Relaxed structures: ZrTiS6

Sheets with different numbers of (001) layers were taken from layered ZrTiS6, stacked as in the bulk. Indices refer to the conventional cell of the ordered crystal (Pm). Each sheet stands free in vacuum, and its atoms and in-plane lattice relaxed.

ZrTiS6 (Pm), relaxed in PBE+D3(BJ) (GPAW):
{"group": "Pm", "cell": {"a": 4.995, "b": 3.493, "c": 8.772, "beta": 97.01}, "sites": [["S", "1a", 0.1189, 0, 0.8289], ["S", "1a", 0.241, 0, 0.4548], ["S", "1a", 0.5284, 0, 0.8241], ["S", "1b", 0.4636, 0.5, 0.167], ["S", "1b", 0.7651, 0.5, 0.5622], ["S", "1b", 0.8802, 0.5, 0.1588], ["Ti", "1b", 0.2846, 0.5, 0.6585], ["Zr", "1a", 0.718, 0, 0.3458]]}

A sheet of ZrTiS6 (Pm), 1 layer, relaxed in PBE+D3(BJ) (GPAW):
8
Lattice="3.4938 0 0 0 5.0118 0 0 0 18.8373" pbc="T T F"
S 0 0.76 6.509
S 0 2.813 6.509
Ti 1.747 1.786 7.985
S 1.747 4.292 8.825
S 0 1.786 9.755
Zr 0 4.292 10.71
S 1.747 0.326 12.308
S 1.747 3.246 12.308

A sheet of ZrTiS6 (Pm), 2 layers, relaxed in PBE+D3(BJ) (GPAW):
16
Lattice="3.4928 0 0 0 5.0026 0 0 0 27.56" pbc="T T F"
S 0 0.767 6.497
S 0 2.82 6.497
Ti 1.746 1.793 7.973
S 1.746 4.297 8.812
S 0 1.793 9.743
Zr 0 4.294 10.699
S 1.746 0.304 12.324
S 1.746 3.217 12.258
S 0 1.83 15.231
S 0 3.881 15.271
Ti 1.746 2.841 16.718
S 1.746 0.343 17.558
S 0 2.841 18.49
Zr 0 0.34 19.444
S 1.746 1.386 21.043
S 1.746 4.297 21.043
